Computed properties of YTiAl4 (F-43m)

This crystal was derived from YScAl4 (F-43m) by replacing Sc by Ti.

Method
The geometry is from r2SCAN (our DFT code, 500 eV cutoff) under symmetry constraints. Values from the hybrid HSE06 (our DFT code) follow a separate relaxation.

Computing times, on virtual CPUs of a shared AMD EPYC server
Method | k-points | One run
r2SCAN (our DFT code) | 8×8×8 | 18 s on 1 CPU
r2SCAN+D3(BJ) (our DFT code) | 8×8×8 | 17 s on 1 CPU
HISS (our DFT code) | 7×7×7 | 50 s on 2 CPUs
HSE06 (our DFT code) | 7×7×7 | 43 s on 2 CPUs
PBEsol+DMFT (w2dynamics) | 14×14×14 | not given
One run is the wall time to compute the 6-atom cell from scratch, at fixed geometry with those k-points, plus any analysis of its bands, orbitals and charges, which differs between methods. DMFT's k-points and times are for primitive cells, which can have fewer atoms, and one run covers its bands and all the iterations of its loop.

The plasma energy is the unscreened one, from the bands' slopes on the Fermi surface, which was sampled on a fine grid of its own, and not on the k-mesh. It is not the plasmon's energy, which is shifted by transitions between bands. Among metals that have been measured, Drude fits to optical data mostly come within 10% of such values for simple and noble metals. They are up to about 40% lower for transition metals and their compounds, and lower still for strongly correlated ones. The resistivity is only the part that phonons cause in a perfect, ordered crystal, by the Boltzmann equation with harmonic phonons and no thermal expansion. ABINIT's is scaled to our DFT code's PBEsol plasma energy. In tests, half of 74 compounds measured 1.1 to 2 times r2SCAN's value, or 1.2 to 2.1 times PBEsol's, in part from their defects. A quarter measured more, carbides often several times as much, and a few about a third less than was computed. HSE06 tends to make a metal's bands too wide and its moments too large, so a GGA is often nearer to measurement.

Structure
The crystal is cubic (F-43m). Its primitive cell in extended XYZ format, in Å:
6
Lattice="0 3.7833 3.7833 3.7833 0 3.7833 3.7833 3.7833 0" pbc="T T T"
Al 4.726 2.841 4.726
Al 4.726 4.726 2.841
Al 2.841 2.841 2.841
Al 2.841 4.726 4.726
Ti 5.675 5.675 5.675
Y 0 0 0

Properties
Property | Method and value
Formation energy (eV/atom) | r2SCAN gives −0.442, HSE06 gives −0.427
Volume per atom (Å³) | r2SCAN gives 18.05, HSE06 gives 18.02
Resistivity from phonons at 300 K (mean over directions), in μΩ cm | r2SCAN gives 17.5
Drude plasma energy (mean over directions), in eV | r2SCAN gives 2.66

It has no band gap in r2SCAN, and the states at the Fermi level are mainly Ti d and Y d. It has none in HISS or HSE06 either. Dynamical mean-field theory (PBEsol+DMFT in w2dynamics; U = 3.7 eV and J = 0.57 eV on Ti d) describes the paramagnet at 600 K. Such results depend on U and J. The paramagnet is a Fermi liquid. It has a mass enhancement of 1.2 and no large unscreened d moment.

Stability
At 0 K, r2SCAN finds no imaginary vibration in a supercell of 48 atoms.